Relaxed structures: Mo5As4

One point defect at a time was put into Mo5As4: As vacancy; Mo vacancy (12-fold site). The perfect cell has 27 atoms. Its lattice was held, and the atoms relaxed.

Mo5As4 (I4/m), relaxed in r2SCAN (VASP):
{"group": "I4/m", "cell": {"a": 9.628, "c": 3.294}, "sites": [["As", "8h", 0.0578, 0.7152, 0], ["Mo", "2a", 0, 0, 0], ["Mo", "8h", 0.12, 0.2012, 0.5]]}

A neutral As vacancy in Mo5As4 (I4/m), 27-atom cell, relaxed in r2SCAN (VASP):
26
Lattice="-4.8141 4.8141 4.9417 -4.8141 -4.8141 4.9417 4.8141 4.8141 4.9417" pbc="T T T"
As -0.562 2.729 3.214
As -2.776 -0.555 3.289
Mo -4.804 -4.708 4.942
Mo -1.913 1.168 4.942
Mo 1.163 1.955 4.942
As -4.23 2.094 4.942
As 2.074 4.279 4.942
Mo -3.589 -2.945 6.626
As -2.776 -0.555 6.594
Mo -5.974 2.915 6.573
Mo -2.884 3.623 6.595
Mo 2.86 5.989 6.605
As -0.562 2.729 6.67
Mo -7.698 -1.191 8.23
Mo -1.954 1.174 8.22
Mo 1.225 1.869 8.199
As -4.277 2.053 8.24
Mo -4.791 4.805 8.245
As -2.069 5.393 8.253
Mo -1.159 7.729 8.252
As -6.889 0.538 9.883
Mo -6.002 2.857 9.883
Mo -2.945 3.629 9.883
As -4.277 2.053 11.527
Mo -4.791 4.805 11.521
As -2.069 5.393 11.514

A neutral As vacancy in Mo5As4 (I4/m), 27-atom cell, relaxed in PBEsol (VASP):
26
Lattice="-4.7889 4.7889 4.8738 -4.7889 -4.7889 4.8738 4.7889 4.7889 4.8738" pbc="T T T"
As -2.776 -0.538 3.245
As -0.544 2.74 3.167
Mo -4.775 -4.693 4.874
Mo -1.895 1.182 4.874
Mo 1.17 1.94 4.874
As -4.22 2.059 4.874
As 2.038 4.268 4.874
Mo -3.558 -2.93 6.526
As -2.776 -0.538 6.503
Mo -5.961 2.902 6.479
Mo -2.875 3.592 6.505
Mo 2.857 5.98 6.503
As -0.544 2.74 6.58
Mo -7.664 -1.197 8.117
Mo -1.932 1.191 8.118
Mo 1.23 1.859 8.096
As -4.266 2.022 8.123
Mo -4.768 4.784 8.128
As -2.035 5.345 8.149
Mo -1.172 7.691 8.142
As -6.831 0.525 9.748
Mo -5.986 2.85 9.748
Mo -2.936 3.586 9.748
As -2.035 5.345 11.346
As -4.266 2.022 11.372
Mo -4.768 4.784 11.367

A neutral Mo vacancy (12-fold site) in Mo5As4 (I4/m), 27-atom cell, relaxed in r2SCAN (VASP):
{"group": "I4/m", "cell": {"a": 9.628, "c": 9.883}, "sites": [["As", "8h", 0.0577, 0.2716, 0], ["As", "16i", 0.0585, 0.2869, 0.3346], ["Mo", "4e", 0, 0, 0.3349], ["Mo", "8h", 0.1229, 0.7975, 0.5], ["Mo", "16i", 0.1256, 0.8017, 0.1711]]}

A neutral Mo vacancy (12-fold site) in Mo5As4 (I4/m), 27-atom cell, relaxed in PBEsol (VASP):
{"group": "I4/m", "cell": {"a": 9.578, "c": 9.748}, "sites": [["As", "8h", 0.057, 0.2766, 0], ["As", "16i", 0.0575, 0.2882, 0.3338], ["Mo", "4e", 0, 0, 0.3342], ["Mo", "8h", 0.1237, 0.7986, 0.5], ["Mo", "16i", 0.1262, 0.8018, 0.1694]]}
